Relaxed structures: CsRbI2

Films of CsRbI2 with (11-20) faces were cut to different thicknesses. Each has the bulk's composition, and bare surfaces. Indices refer to the conventional cell of the ordered crystal (R-3m). On the cubic axes of the simpler crystal in which Rb and Cs aren't told apart, (11-20) is of the type {110}. The in-plane lattice was held at the bulk's, and all atoms relaxed.

The (11-20) surface of CsRbI2 (R-3m), 5.4 Å film, relaxed in PBE (GPAW):
8
Lattice="9.4043 0 0 -3.1204 8.8486 0 0 0 15.7086" pbc="T T F"
I 1.646 2.101 6.539
I 4.638 6.748 6.539
Cs -1.56 4.424 6.576
Rb 4.702 0 6.945
Rb 3.142 4.424 8.764
Cs 0 0 9.132
I 6.199 2.324 9.17
I 0.085 6.525 9.17

The (11-20) surface of CsRbI2 (R-3m), 8.1 Å film, relaxed in PBE (GPAW):
12
Lattice="9.4043 0 0 -3.1204 8.8486 0 0 0 18.4171" pbc="T T F"
I 1.72 2.205 6.547
Cs -1.56 4.424 6.503
I 4.564 6.644 6.547
Rb 4.702 0 6.767
Cs 0 0 9.209
I 6.227 2.261 9.209
Rb 3.142 4.424 9.209
I 0.057 6.587 9.209
Rb 4.702 0 11.65
I 1.72 2.205 11.87
Cs -1.56 4.424 11.914
I 4.564 6.644 11.87

The (11-20) surface of CsRbI2 (R-3m), 10.8 Å film, relaxed in PBE (GPAW):
16
Lattice="9.4043 0 0 -3.1204 8.8486 0 0 0 21.1257" pbc="T T F"
I 1.707 2.213 6.52
I 4.577 6.636 6.52
Cs -1.56 4.424 6.565
Rb 4.702 0 6.791
Cs 0 0 9.088
Rb 3.142 4.424 9.075
I 6.192 2.229 9.197
I 0.092 6.62 9.197
I 1.653 2.195 11.928
I 4.631 6.653 11.928
Cs -1.56 4.424 12.037
Rb 4.702 0 12.051
Rb 3.142 4.424 14.334
Cs 0 0 14.561
I 6.138 2.212 14.605
I 0.146 6.637 14.605

The (11-20) surface of CsRbI2 (R-3m), 13.5 Å film, relaxed in PBE (GPAW):
20
Lattice="9.4043 0 0 -3.1204 8.8486 0 0 0 23.8342" pbc="T T F"
I 1.7 2.208 6.538
Cs -1.56 4.424 6.541
I 4.584 6.64 6.538
Rb 4.702 0 6.758
Cs 0 0 9.148
Rb 3.142 4.424 9.123
I 6.195 2.218 9.182
I 0.089 6.631 9.182
Rb 4.702 0 11.917
I 1.702 2.246 11.917
Cs -1.56 4.424 11.917
I 4.582 6.602 11.917
Cs 0 0 14.686
I 6.195 2.218 14.652
Rb 3.142 4.424 14.712
I 0.089 6.631 14.652
Rb 4.702 0 17.076
I 1.7 2.208 17.297
Cs -1.56 4.424 17.293
I 4.584 6.64 17.297
